Relaxed structures: TiRu2Al

In TiRu2Al, every Ru atom was replaced by Co or Rh. Each began in the structure of TiRu2Al, and the atoms and the lattice relaxed within its symmetry.

TiRh2Al (P4/mmm), relaxed in r2SCAN (VASP):
{"group": "P4/mmm", "cell": {"a": 3.1, "c": 5.877}, "sites": [["Al", "1b", 0, 0, 0.5], ["Rh", "2h", 0.5, 0.5, 0.2515], ["Ti", "1a", 0, 0, 0]]}

TiRh2Al (P4/mmm), relaxed in PBEsol (GPAW):
{"group": "P4/mmm", "cell": {"a": 3.091, "c": 5.865}, "sites": [["Al", "1b", 0, 0, 0.5], ["Rh", "2h", 0.5, 0.5, 0.2513], ["Ti", "1a", 0, 0, 0]]}

TiCo2Al (P4/mmm), held on the lattice of TiRu2Al, spin-polarized, relaxed in r2SCAN (VASP):
{"group": "P4/mmm", "cell": {"a": 3.035, "c": 6.025}, "sites": [["Al", "1b", 0, 0, 0.5], ["Co", "2h", 0.5, 0.5, 0.2468], ["Ti", "1a", 0, 0, 0]]}

TiCo2Al (P4/mmm), held on the lattice of TiRu2Al, spin-polarized, relaxed in PBEsol (GPAW):
{"group": "P4/mmm", "cell": {"a": 3.022, "c": 6.004}, "sites": [["Al", "1b", 0, 0, 0.5], ["Co", "2h", 0.5, 0.5, 0.2442], ["Ti", "1a", 0, 0, 0]]}
